Relaxed structures: LaTaO4

In LaTaO4, one Ta atom in 4 was replaced by Sc or Sb. All runs used one cell of 24 atoms, in which the atoms and the lattice relaxed.

Sc substituting for Ta in LaTaO4 (Cmc21), 1 in 4, spin-polarized, relaxed in HSE06:
24
Lattice="-3.9152 -0.0424 5.7641 -3.9471 0.0517 -5.7858 -1.9557 -7.251 0.0578" pbc="T T T"
La -5.95 -4.818 -2.956
Ta -5.867 -1.271 -2.792
O -4.011 -1.109 -2.272
O -5.916 -2.872 -1.622
O -7.741 -4.89 -1.184
O -4.036 -4.893 -1.188
O -6.113 -0.503 -0.602
O -1.768 -0.476 -0.592
La -7.919 -2.39 -0.343
La -3.914 -2.575 -0.195
Ta -7.837 -6.1 0.275
Ta -3.954 -6.042 0.319
O -1.948 -5.76 0.403
O -5.894 -6.264 0.52
O -5.952 -2.105 1.236
O -4.099 -4.362 1.491
O -1.867 -2.416 1.476
O -7.666 -4.424 1.612
O -3.772 -6.767 2.262
O -7.972 -6.491 2.253
La -5.823 -5.155 3.099
Sc -5.92 -1.167 3.151
O -3.835 -1.125 3.222
O -5.871 -3.008 4.065

Sc substituting for Ta in LaTaO4 (Cmc21), 1 in 4, spin-polarized, relaxed in PBEsol:
24
Lattice="-3.9354 -0.0257 5.6807 -3.9063 0.0828 -5.6604 -1.907 -7.2095 0.0764" pbc="T T T"
La -5.827 -4.718 -2.88
Ta -5.841 -1.196 -2.657
O -3.974 -1.087 -2.104
O -1.969 -2.957 -1.535
O -5.855 -2.805 -1.492
O -7.665 -4.785 -1.188
O -4.02 -4.828 -1.176
O -6.211 -0.372 -0.682
O -1.65 -0.463 -0.583
La -7.858 -2.408 -0.185
La -3.917 -2.512 -0.034
Ta -7.776 -5.963 0.328
Ta -3.889 -6.003 0.317
O -1.903 -5.613 0.365
O -5.833 -6.264 0.534
O -5.992 -2.256 1.334
O -4.054 -4.339 1.516
O -7.533 -4.226 1.504
O -1.87 -2.431 1.5
O -3.63 -6.728 2.237
O -7.989 -6.533 2.233
O -3.874 -1.161 3.027
La -5.848 -5.028 3.053
Sc -5.939 -1.175 3.091

Sc substituting for Ta in LaTaO4 (Cmc21), 1 in 4, spin-polarized, relaxed in r2SCAN:
24
Lattice="-3.9219 -0.0322 5.7745 -3.9499 0.0449 -5.7937 -1.9548 -7.2128 0.0482" pbc="T T T"
La -5.94 -4.788 -2.977
Ta -5.876 -1.257 -2.789
O -4.014 -1.088 -2.266
O -5.932 -2.854 -1.618
O -7.729 -4.87 -1.205
O -4.056 -4.863 -1.211
O -6.13 -0.517 -0.585
O -1.776 -0.493 -0.583
La -7.923 -2.399 -0.298
La -3.928 -2.51 -0.169
Ta -7.831 -6.059 0.268
Ta -3.949 -6.005 0.297
O -1.949 -5.709 0.354
O -5.898 -6.271 0.52
O -5.953 -2.114 1.253
O -4.125 -4.322 1.479
O -1.883 -2.413 1.493
O -7.658 -4.382 1.582
O -3.743 -6.717 2.246
O -8.009 -6.467 2.247
La -5.834 -5.147 3.099
Sc -5.924 -1.176 3.149
O -3.84 -1.044 3.214
O -5.866 -2.998 4.075

Sc substituting for Ta in LaTaO4 (Cmc21), 1 in 4, spin-polarized, relaxed in r2SCAN+D3(BJ)-ATM:
24
Lattice="-3.9155 -0.0319 5.7637 -3.9434 0.0472 -5.7827 -1.9492 -7.1791 0.0496" pbc="T T T"
La -5.927 -4.763 -2.97
Ta -5.867 -1.246 -2.778
O -4.005 -1.066 -2.257
O -5.916 -2.839 -1.609
O -7.709 -4.841 -1.203
O -4.052 -4.84 -1.214
O -6.135 -0.514 -0.592
O -1.766 -0.499 -0.576
La -7.91 -2.39 -0.291
La -3.916 -2.48 -0.159
Ta -7.814 -6.028 0.268
Ta -3.942 -5.974 0.297
O -1.944 -5.673 0.35
O -5.886 -6.264 0.517
O -5.944 -2.105 1.251
O -4.128 -4.295 1.474
O -1.877 -2.411 1.496
O -7.633 -4.355 1.577
O -3.731 -6.678 2.245
O -7.997 -6.438 2.242
La -5.823 -5.136 3.099
Sc -5.914 -1.173 3.143
O -3.835 -1.031 3.193
O -5.858 -2.989 4.07

Sb substituting for Ta in LaTaO4 (Cmc21), 1 in 4, relaxed in HSE06:
24
Lattice="-3.9411 0.0015 5.6278 -3.942 -0.0029 -5.6284 -1.9721 -7.3838 -0.003" pbc="T T T"
La -5.907 -4.856 -2.859
Ta -5.915 -1.267 -2.622
O -3.954 -1.298 -2.456
O -1.967 -2.9 -1.473
O -5.918 -2.94 -1.45
O -7.904 -4.988 -1.286
O -3.923 -4.943 -1.281
O -5.877 -0.447 -0.691
O -2.004 -0.418 -0.74
La -3.964 -2.545 -0.053
La -7.862 -2.572 -0.038
Ta -7.886 -6.155 0.209
Ta -3.939 -6.11 0.21
O -5.911 -6.065 0.379
O -1.974 -6.129 0.393
O -7.898 -4.477 1.38
O -3.927 -4.464 1.374
O -5.904 -2.407 1.497
O -1.98 -2.41 1.499
O -3.961 -6.951 2.103
O -7.871 -6.916 2.159
La -5.917 -4.841 2.737
Sb -5.91 -1.245 3.056
O -3.93 -1.281 3.22

Sb substituting for Ta in LaTaO4 (Cmc21), 1 in 4, relaxed in PBEsol:
24
Lattice="-3.9469 0.0023 5.5965 -3.9478 -0.0036 -5.5971 -1.9749 -7.3293 -0.0041" pbc="T T T"
La -5.914 -4.824 -2.85
Ta -5.922 -1.27 -2.606
O -3.966 -1.28 -2.438
O -1.974 -2.909 -1.458
O -5.923 -2.936 -1.43
O -7.912 -4.922 -1.297
O -3.932 -4.885 -1.287
O -5.901 -0.461 -0.673
O -1.992 -0.443 -0.703
La -3.966 -2.52 -0.053
La -7.877 -2.543 -0.047
Ta -7.898 -6.094 0.199
Ta -3.944 -6.053 0.21
O -1.976 -6.069 0.382
O -5.921 -6.024 0.36
O -7.905 -4.427 1.378
O -3.937 -4.411 1.377
O -5.919 -2.414 1.468
O -1.976 -2.424 1.483
O -3.97 -6.881 2.104
O -7.88 -6.826 2.165
La -5.928 -4.825 2.72
Sb -5.919 -1.241 3.034
O -3.929 -1.282 3.188

Sb substituting for Ta in LaTaO4 (Cmc21), 1 in 4, relaxed in r2SCAN:
24
Lattice="-3.9547 0.0035 5.6392 -3.9558 -0.0048 -5.64 -1.9788 -7.3491 -0.0057" pbc="T T T"
La -5.928 -4.865 -2.856
Ta -5.936 -1.268 -2.627
O -3.969 -1.275 -2.474
O -5.937 -2.937 -1.453
O -1.975 -2.901 -1.476
O -7.932 -4.962 -1.299
O -3.935 -4.919 -1.291
O -5.9 -0.462 -0.681
O -2.009 -0.434 -0.727
La -7.89 -2.52 -0.029
La -3.977 -2.498 -0.044
Ta -7.914 -6.117 0.202
Ta -3.952 -6.073 0.208
O -1.981 -6.118 0.379
O -5.932 -6.049 0.358
O -7.928 -4.448 1.376
O -3.938 -4.432 1.371
O -5.926 -2.402 1.498
O -1.985 -2.402 1.501
O -3.979 -6.902 2.115
O -7.895 -6.867 2.171
La -5.938 -4.846 2.747
Sb -5.93 -1.241 3.063
O -3.942 -1.264 3.215

Sb substituting for Ta in LaTaO4 (Cmc21), 1 in 4, relaxed in r2SCAN+D3(BJ)-ATM:
24
Lattice="-3.9499 0.0035 5.6283 -3.9516 -0.0053 -5.6294 -1.977 -7.3176 -0.0061" pbc="T T T"
La -5.923 -4.858 -2.846
Ta -5.93 -1.266 -2.622
O -3.964 -1.273 -2.488
O -5.935 -2.931 -1.452
O -1.969 -2.894 -1.472
O -7.926 -4.939 -1.301
O -3.928 -4.893 -1.292
O -5.876 -0.469 -0.675
O -2.024 -0.439 -0.722
La -7.881 -2.495 -0.021
La -3.971 -2.479 -0.048
Ta -7.906 -6.088 0.2
Ta -3.947 -6.044 0.207
O -1.979 -6.111 0.372
O -5.926 -6.017 0.356
O -7.925 -4.424 1.372
O -3.927 -4.408 1.367
O -5.912 -2.398 1.494
O -1.99 -2.391 1.494
O -3.977 -6.863 2.117
O -7.885 -6.832 2.17
La -5.93 -4.833 2.741
Sb -5.922 -1.239 3.057
O -3.938 -1.245 3.219
